Magnetic moments of LiMnSi2O6 (C2/c)

The starting structure is Materials Project mp-753447.

Method
VASP relaxed the atoms and the lattice in PBE+U, with PBE PAW potentials (Li_sv, O, Si, Mn_pv), a 520 eV cutoff, Gaussian smearing of 0.05 eV, U = 3.9 eV on Mn d and 4×4×5 k-points along the computed cell's own vectors. r2SCAN was run once at that geometry, with no U, from the same starting spins. The spins are collinear and spin–orbit coupling is left out, so no moment has an orbital part. An atom's moment is the part within a sphere round it, so the atoms' moments needn't add up to the cell's. In a test, such moments on V to Ni lay typically 0.2 to 0.4 μB from measured ordered moments. In a test, a search of spin orders like the one below ended with antiparallel spins for three in four known antiferromagnets, and with parallel ones for seven in eight ferromagnets.

Computing times, on virtual CPUs of a shared Intel Xeon server
Method | k-points | Work | Runs | Total CPU time
PBE+U (VASP) | 4×4×5 | 1 cell of 20 atoms, relaxed | 3 | 29 min
r2SCAN (VASP) | 4×4×5 | 1 cell of 20 atoms, fixed geometry | 1 | 29 min
A total includes any relaxation, mostly from another method's geometry, and further runs for band edges, spin states, other properties or references, whose cells and meshes can differ.

The PBE+U formation energy is against the pure elements, each relaxed by the same method but with no U on Mn. It includes the fitted corrections of Wang et al. (2021) that the Materials Project uses: −0.687 eV for each O and −1.668 eV for each Mn. In a test on known compounds, such values lay typically 0.05 eV per atom from measured enthalpies, and over 0.18 in one case of ten. It doesn't show whether the crystal is stable against other compounds.

Results
Property | Method and value
Net spin moment of the 20-atom cell | PBE+U gives 8.00 μB, r2SCAN gives 7.99 μB
Formation energy | PBE+U gives −2.815 eV/atom
Volume | PBE+U gives 10.95 Å³ per atom

In PBE+U the state given has parallel spins, and a gap at the computed k-points. Its spins started with sizes of 5 μB on Mn. The crystal was first relaxed from a start with parallel spins, and one other pattern of signs was then tried at that geometry. The first state is the one given. The other had antiparallel spins that cancel, and lay 4 meV per atom of Mn above it. So small a difference leaves the true order open. The relaxation kept the symmetry of the atoms and their starting spins. Any distortions of under 0.02 Å were then averaged out.

Structure
The crystal is monoclinic (C2/c). Its 20-atom cell in extended XYZ format, in Å:
20
Lattice="4.9725 -4.4756 0.0123 4.9725 4.4756 0.0123 -2.0127 0 4.9133" pbc="T T T"
Li 3.463 -2.285 3.697
Li 4.469 2.285 1.241
O 0.879 -0.802 0.666
O 2.983 -2.271 1.711
O -0.127 0.802 3.123
O 3.414 -0.104 0.185
O 5.956 -2.271 0.77
O 2.408 0.104 2.641
O 5.524 -0.104 2.297
O 1.977 2.271 4.168
O 4.518 0.104 4.753
O 8.059 -0.802 1.815
O 4.949 2.271 3.227
O 7.053 0.802 4.271
Si 2.435 -0.817 1.285
Si 1.428 0.817 3.742
Si 6.504 -0.817 1.196
Si 5.497 0.817 3.653
Mn 4.469 -3.535 1.241
Mn 3.463 3.535 3.697

Spin moments in μB, in the same order of atoms:
PBE+U: 0.00 0.00 −0.03 0.02 −0.03 0.00 0.02 0.00 0.00 0.02 0.00 −0.03 0.02 −0.03 0.01 0.01 0.01 0.01 3.88 3.88
r2SCAN: 0.00 0.00 0.00 0.05 0.00 0.00 0.05 0.00 0.00 0.05 0.00 0.00 0.05 0.00 0.01 0.01 0.01 0.01 3.76 3.76